MnAu5 (C2/m)

MnAu5 was modelled from NiAu5 (C2/m) by replacing Ni by Cu, then replacing Cu by Mn.

The geometry is from r2SCAN (VASP, 500 eV cutoff) under symmetry constraints. Values from PBEsol (VASP) and the machine-learned potential PET-OMat-S follow a separate relaxation.

Computing times, on virtual CPUs of a shared Intel Xeon server
Method | k-points | One run
r2SCAN (VASP) | 14×14×5 | not given
r2SCAN (GPAW) | 14×14×5 | 10 min on 8 CPUs
PBEsol (VASP) | 14×14×5 | not given
PET-OMat-S | n/a | under 1 s on 1 CPU
PBEsol+DMFT (w2dynamics) | 10×10×6 | not given
One run is the wall time to compute the 6-atom cell from scratch, at fixed geometry with those k-points, plus any analysis of its bands, orbitals and charges, which differs between methods. DMFT's k-points and times are for primitive cells, which can have fewer atoms, and one run covers its bands and all the iterations of its loop.

The cell's proportions changed by 80% as it relaxed. The formation energy's elemental references include antiferromagnetic fcc Mn. The density of states is a broadened average over interpolated bands, and can be 20% or more from the value at the Fermi level itself. The spins were started parallel, and another order may lie lower.

The crystal is monoclinic (C2/m). Its primitive cell in extended XYZ format, in Å:
6
Lattice="4.6381 -2.0011 0.158 4.6381 2.0011 0.158 -2.0784 0 5.4988" pbc="T T T"
Mn 0 0 0
Au -1.039 0 2.749
Au 1.743 0 3.816
Au 5.455 0 1.999
Au 2.762 0 0.998
Au 4.435 0 4.817

Property | r2SCAN | PBEsol | PET-OMat-S
Formation energy (eV/atom) | −0.156 | −0.025 | −0.074
Spin moment per atom (μB) | 0.76 | 0.72 | n/a
Volume per atom (Å³) | 17.23 | 16.57 | 17.48
Bulk modulus (GPa) | n/a | n/a | 127
Density of states at E_F (states/eV per atom) | 0.30 | 0.38 | n/a

It has no band gap in r2SCAN. Dynamical mean-field theory (PBEsol+DMFT in w2dynamics; U = 6 eV and J = 0.76 eV on Mn d) describes the paramagnet at 600 K. Such results depend on U and J. The paramagnet is a metal whose carriers scatter strongly off the large moments of Mn, so no mass enhancement is given. It has unscreened d moments of up to 4.0 μB.

At 0 K, PET-OMat-S finds no imaginary vibration in a supercell of 48 atoms.